Relaxed structures: Hf4Nb3

In Hf4Nb3, every Nb atom was replaced by Ta or W. Each began in the structure of Hf4Nb3, and the atoms and the lattice relaxed within its symmetry.

Hf4W3 (Imm2), held on the lattice of Hf4Nb3, relaxed in LDA (VASP):
{"group": "Imm2", "cell": {"a": 2.866, "b": 4.735, "c": 19.732}, "sites": [["Hf", "2a", 0, 0, 0.0043], ["Hf", "2a", 0, 0, 0.2838], ["Hf", "2a", 0, 0, 0.7058], ["Hf", "2a", 0, 0, 0.8618], ["W", "2a", 0, 0, 0.1388], ["W", "2a", 0, 0, 0.4364], ["W", "2a", 0, 0, 0.5691]]}
